Monoclinic MnAuO3 from first principles

The starting structure is a calculated one from the Alexandria database (agm003717907).

How was it computed?
We optimised the atoms and lattice with plane-wave r2SCAN in our DFT code, keeping the symmetry. We then ran the hybrid HSE06 (our DFT code) on the result. For comparison we relaxed it with PBEsol (our DFT code).

Computing times, on virtual CPUs of a shared AMD EPYC server
Method | k-points | One run
r2SCAN (our DFT code) | 6×4×5 | 1.7 min on 1 CPU
r2SCAN (VASP) | 6×4×5 | not given
PBEsol (our DFT code) | 6×4×5 | 65 s on 1 CPU
r2SCAN+rVV10 (our DFT code) | 6×4×5 | 49 s on 1 CPU
HISS (our DFT code) | 4×3×3 | 63 s on 2 CPUs
HSE06 (our DFT code) | 4×3×3 | 50 s on 2 CPUs
PBEsol+DMFT (w2dynamics) | 8×8×6 | not given
One run is the wall time to compute the 10-atom cell from scratch, at fixed geometry with those k-points, plus any analysis of its bands, orbitals and charges, which differs between methods. Semilocal runs correct the energies, forces and stresses of HISS (our DFT code) and HSE06 (our DFT code) for a coarse k-mesh, and a single run's time leaves them out. DMFT's k-points and times are for primitive cells, which can have fewer atoms, and one run covers its bands and all the iterations of its loop.

The formation energy's elemental references include antiferromagnetic fcc Mn. The HSE06 k-mesh is coarse, which can put its gap about 0.1 eV off. Bulk MnAuO3 was computed with parallel spins. At its relaxed geometry under PBEsol, the lower of two antiparallel starts ends about 110 meV per magnetic atom lower, so the moment, gap and stability given are not the ground state's.

What does the calculation predict?
Band gap (eV): r2SCAN gives 0.48, HSE06 gives 2.01, PBEsol gives 0.00
Formation energy (eV/atom): r2SCAN gives −1.100, PBEsol gives −0.880
Spin moment per atom (μB): r2SCAN gives 0.80, HSE06 gives 0.80, PBEsol gives 0.78
Volume per atom (Å³): r2SCAN gives 12.94, PBEsol gives 12.74

In r2SCAN the valence edge is mainly O p and Mn d. The hybrid HISS in our DFT code disagrees on the band gap, giving 2.96 eV. Dynamical mean-field theory (PBEsol+DMFT in w2dynamics; U = 6.8 eV and J = 0.76 eV on Mn d; a static U of 8 eV on O p) describes the paramagnet at 600 K. Such results depend on U and J, and a gap is typically 0.6 eV off. The paramagnet is an insulator, whose states are 42% Mn d just below the gap and 39% just above. It has a gap of about 1.6 eV and unscreened d moments of up to 3.9 μB.

What is known of its stability?
At 0 K, PBEsol finds no imaginary vibration at the zone centre.

Where are the atoms?
data_MnAuO3
_symmetry_space_group_name_H-M 'P21/m'
_symmetry_Int_Tables_number 11
_cell_length_a 4.479
_cell_length_b 5.906
_cell_length_c 4.932
_cell_angle_alpha 90
_cell_angle_beta 97.14
_cell_angle_gamma 90
loop_
_atom_site_label
_atom_site_fract_x
_atom_site_fract_y
_atom_site_fract_z
O1 0.7488 0.25 0.1213
O2 0.266 0.0047 0.3527
Mn1 0.5313 0.25 0.4688
Au1 0 0 0